Relaxed structures: Si3N4

Biaxial strain was applied to Si3N4 in the (111) plane. Positive strain is tensile. The atoms and the rest of the lattice relaxed, so that the only stress is the imposed one.

Si3N4 (I-43d), -2.4% biaxial strain in the (111) plane, relaxed in PBEsol (VASP):
{"group": "R3c", "cell": {"a": 8.912, "c": 5.657}, "sites": [["N", "6a", 0, 0, 0.0564], ["N", "18b", 0.0195, 0.4799, 0.4814], ["Si", "18b", 0.0445, 0.2103, 0.0832]]}

Si3N4 (I-43d), -1.2% biaxial strain in the (111) plane, relaxed in PBEsol (VASP):
{"group": "R3c", "cell": {"a": 9.022, "c": 5.623}, "sites": [["N", "6a", 0, 0, 0.0591], ["N", "18b", 0.02, 0.4797, 0.4804], ["Si", "18b", 0.043, 0.2092, 0.0832]]}

Si3N4 (I-43d), +1.2% biaxial strain in the (111) plane, relaxed in PBEsol (VASP):
{"group": "R3c", "cell": {"a": 9.241, "c": 5.563}, "sites": [["N", "6a", 0, 0, 0.0638], ["N", "18b", 0.021, 0.4792, 0.4786], ["Si", "18b", 0.0405, 0.2076, 0.0835]]}

Si3N4 (I-43d), +2.4% biaxial strain in the (111) plane, relaxed in PBEsol (VASP):
{"group": "R3c", "cell": {"a": 9.35, "c": 5.536}, "sites": [["N", "6a", 0, 0, 0.0658], ["N", "18b", 0.0215, 0.4788, 0.4777], ["Si", "18b", 0.0396, 0.2069, 0.0837]]}

Si3N4 (I-43d), +2.4% biaxial strain in the (111) plane, other dimensions held, relaxed in PBEsol (VASP):
{"group": "R3c", "cell": {"a": 9.35, "c": 5.592}, "sites": [["N", "6a", 0, 0, 0.0662], ["N", "18b", 0.0217, 0.4785, 0.4777], ["Si", "18b", 0.0402, 0.2073, 0.0835]]}
